Relaxed structures: Ga2PCl

In Ga2PCl, every Ga atom was replaced by Al or In. Each began in the structure of Ga2PCl, and the atoms and the lattice relaxed within its symmetry.

Ga2PCl (P-6m2), unstable to distortion according to a learned potential, relaxed in rev-vdW-DF2 (VASP):
{"group": "P-6m2", "cell": {"a": 3.855, "c": 17.713}, "sites": [["Cl", "2h", "1/3", "2/3", 0.3077], ["Ga", "2g", 0, 0, 0.1048], ["Ga", "2i", "2/3", "1/3", 0.3913], ["P", "2i", "2/3", "1/3", 0.132]]}

Al2PCl (P-6m2), unstable to distortion according to a learned potential, relaxed in rev-vdW-DF2 (VASP):
{"group": "P-6m2", "cell": {"a": 3.874, "c": 18.035}, "sites": [["Al", "2g", 0, 0, 0.1125], ["Al", "2i", "2/3", "1/3", 0.3894], ["Cl", "2h", "1/3", "2/3", 0.3061], ["P", "2i", "2/3", "1/3", 0.1296]]}

In2PCl (P-6m2), unstable to distortion according to a learned potential, relaxed in rev-vdW-DF2 (VASP):
{"group": "P-6m2", "cell": {"a": 4.181, "c": 17.918}, "sites": [["Cl", "2h", "1/3", "2/3", 0.3007], ["In", "2g", 0, 0, 0.1037], ["In", "2i", "2/3", "1/3", 0.3847], ["P", "2i", "2/3", "1/3", 0.137]]}

Al2PCl (P-6m2), held on the lattice of Ga2PCl, relaxed in rev-vdW-DF2 (VASP):
{"group": "P-6m2", "cell": {"a": 3.855, "c": 17.713}, "sites": [["Al", "2g", 0, 0, 0.1098], ["Al", "2i", "2/3", "1/3", 0.3901], ["Cl", "2h", "1/3", "2/3", 0.3051], ["P", "2i", "2/3", "1/3", 0.1303]]}
